Relaxed structures: GeSi2O6

One point defect at a time was put into GeSi2O6: O vacancy (site 3 of 3); Li interstitial. The perfect cell has 36 atoms. Its lattice was held, and the atoms relaxed.

A neutral O vacancy (site 3 of 3) in GeSi2O6 (C2), 36-atom cell, relaxed in PBEsol (Quantum ESPRESSO):
35
Lattice="4.9226 -0.0622 5.5053 -4.9226 -0.0622 5.5053 0 -8.6592 -0.001" pbc="T T T"
O -0.328 -6.686 0.416
O -0.814 -3.811 1.45
O -1.325 -1.3 2.132
Ge 0.341 -4.583 2.564
Ge -2.35 -0.051 2.775
O 1.305 -3.271 3.29
O -1.395 -7.43 3.457
O -0.692 -4.987 3.972
O 1.65 -0.742 3.99
O -3.363 -0.59 4.087
Si 1.164 -2.212 4.516
Si -1.324 -6.315 4.64
Si -3.846 -2.054 4.601
Si 3.639 -6.391 4.653
O -0.362 -2.029 5.064
O 2.098 -6.28 5.156
O 4.502 -1.899 5.195
O -2.773 -5.976 5.353
O -0.383 -6.882 5.845
O 2.069 -2.655 5.803
O -2.861 -2.583 5.782
Si -1.335 -2.406 6.308
Si 1.135 -6.742 6.393
Si 3.564 -2.455 6.418
Si -3.785 -6.442 6.547
O 1.607 -8.19 6.95
O -0.906 -3.84 6.954
O -3.289 -7.788 7.278
O -1.262 -1.218 7.427
O 1.214 -5.649 7.603
Ge 0.146 -4.418 8.216
Ge -2.238 -8.74 8.306
O 1.142 -3.143 8.844
O -1.115 -7.634 9.049
O -0.872 -5.029 9.497

A neutral Li interstitial in GeSi2O6 (C2), 36-atom cell, relaxed in PBEsol (Quantum ESPRESSO):
37
Lattice="4.9226 -0.0622 5.5053 -4.9226 -0.0622 5.5053 0 -8.6592 -0.001" pbc="T T T"
O -0.829 -3.749 1.509
O 1.145 -5.684 2.107
O -1.162 -1.191 2.118
Ge -2.265 -8.676 2.788
Ge 0.193 -4.407 2.785
O -1.264 -7.356 3.317
O 1.273 -3.183 3.389
O 1.73 -0.654 4.046
O -0.783 -4.93 4.133
O -3.104 -0.642 4.169
Si 3.634 -6.541 4.549
Si -1.323 -6.389 4.63
Si -3.639 -2.121 4.608
Si 1.225 -2.088 4.6
O 2.066 -6.653 4.994
O -2.843 -6.256 5.185
O -0.25 -1.984 5.241
O 4.562 -7.066 5.792
O -0.399 -6.991 5.827
O -2.719 -2.695 5.822
O 2.256 -2.62 5.777
Li 2.55 -4.562 5.942
Si 1.146 -6.892 6.325
Si -3.79 -6.824 6.389
Si -1.22 -2.552 6.443
Si 3.74 -2.321 6.419
O -3.25 -8.248 6.952
O -0.742 -3.976 7.016
O 1.515 -8.3 7.052
O 1.502 -5.569 7.207
O -1.193 -1.451 7.648
Ge -2.193 -0.16 8.215
Ge 0.262 -4.632 8.375
O -1.09 -7.564 8.753
O 1.258 -3.174 8.836
O -1.072 -5.014 9.805
O -0.208 -1.942 10.728
